Relaxed structures: In2Ga2PAs3

One point defect at a time was put into In2Ga2PAs3: As-on-P antisite; In interstitial. The perfect cell has 32 atoms. Its lattice was held, and the atoms relaxed.

A neutral As-on-P antisite in In2Ga2PAs3 (Fmm2), 32-atom cell, relaxed in r2SCAN:
{"group": "Imm2", "cell": {"a": 8.239, "b": 16.428, "c": 11.743}, "sites": [["As", "2a", 0, 0, 0.8851], ["As", "2b", 0, 0.5, 0.3855], ["As", "2b", 0, 0.5, 0.8848], ["As", "4d", 0, 0.2498, 0.3847], ["As", "8e", 0.2489, 0.1256, 0.1161], ["As", "8e", 0.249, 0.1254, 0.6133], ["Ga", "4d", 0, 0.122, 0.4965], ["Ga", "4d", 0, 0.1282, 0.9983], ["Ga", "4d", 0, 0.3719, 0.9978], ["Ga", "4d", 0, 0.3749, 0.5018], ["In", "4c", 0.2448, 0, 0.2522], ["In", "4c", 0.2493, 0.5, 0.249], ["In", "8e", 0.2447, 0.2492, 0.7527], ["P", "2a", 0, 0, 0.3847], ["P", "4d", 0, 0.2498, 0.8853]]}

A neutral As-on-P antisite in In2Ga2PAs3 (Fmm2), 32-atom cell, relaxed in PBEsol:
{"group": "Imm2", "cell": {"a": 8.218, "b": 16.386, "c": 11.697}, "sites": [["As", "2a", 0, 0, 0.8851], ["As", "2b", 0, 0.5, 0.3855], ["As", "2b", 0, 0.5, 0.8848], ["As", "4d", 0, 0.2498, 0.3847], ["As", "8e", 0.2487, 0.1256, 0.1163], ["As", "8e", 0.249, 0.1255, 0.6133], ["Ga", "4d", 0, 0.1218, 0.4963], ["Ga", "4d", 0, 0.1284, 0.9981], ["Ga", "4d", 0, 0.3718, 0.9977], ["Ga", "4d", 0, 0.3748, 0.502], ["In", "4c", 0.2446, 0, 0.2524], ["In", "4c", 0.2492, 0.5, 0.249], ["In", "8e", 0.2445, 0.2492, 0.7528], ["P", "2a", 0, 0, 0.3845], ["P", "4d", 0, 0.2498, 0.8851]]}

A neutral In interstitial in In2Ga2PAs3 (Fmm2), 32-atom cell, relaxed in r2SCAN:
33
Lattice="8.2391 0 0 4.1195 8.2141 -5.8716 4.1195 8.2141 5.8716" pbc="T T T"
In 6.224 4.196 -2.873
In 10.255 4.196 -2.873
In 6.261 8.203 -2.936
In 10.217 8.203 -2.936
As 4.12 8.174 -1.459
As 8.239 12.334 -1.361
P 12.359 12.305 -1.44
As 8.239 4.119 -1.254
P 4.12 4.225 -1.271
P 8.239 8.215 -1.348
Ga 12.359 10.284 -0.26
Ga 8.239 10.229 -0.065
Ga 8.239 2 0.029
Ga 4.12 2.125 0.046
Ga 4.12 6.217 0.019
Ga 8.239 6.262 0.004
Ga 12.359 14.164 0.013
Ga 8.239 14.39 -0.004
As 6.182 6.181 1.346
As 10.296 6.181 1.346
As 6.029 10.277 1.272
As 10.45 10.277 1.272
As 10.304 14.366 1.332
As 14.413 14.366 1.332
As 2.057 2.056 1.364
As 6.182 2.056 1.364
In 6.2 4.125 2.938
In 10.279 4.125 2.938
In 8.239 10.253 2.919
In 6.055 8.154 2.995
In 10.423 8.154 2.995
As 8.239 8.071 4.625
P 4.12 8.211 4.606

A neutral In interstitial in In2Ga2PAs3 (Fmm2), 32-atom cell, relaxed in PBEsol:
33
Lattice="8.218 0 0 4.109 8.1932 -5.8485 4.109 8.1932 5.8485" pbc="T T T"
In 6.208 4.181 -2.859
In 10.228 4.181 -2.859
In 6.256 8.183 -2.927
In 10.18 8.183 -2.927
As 4.109 8.146 -1.468
As 8.218 12.299 -1.351
P 12.327 12.273 -1.449
P 4.109 4.212 -1.268
P 8.218 8.197 -1.338
As 8.218 4.108 -1.241
Ga 12.327 10.255 -0.279
Ga 8.218 10.202 -0.051
Ga 8.218 1.992 0.031
Ga 4.109 2.125 0.04
Ga 4.109 6.203 0.019
Ga 8.218 6.249 0.005
Ga 12.327 14.112 0.015
Ga 8.218 14.355 -0.006
As 6.166 6.17 1.343
As 10.27 6.17 1.343
As 6.005 10.253 1.266
As 10.431 10.253 1.266
As 10.279 14.329 1.327
As 14.375 14.329 1.327
As 2.054 2.052 1.358
As 6.164 2.052 1.358
In 6.178 4.116 2.924
In 10.258 4.116 2.924
In 8.218 10.226 2.908
In 6.04 8.141 2.988
In 10.396 8.141 2.988
As 8.218 8.05 4.617
P 4.109 8.189 4.591
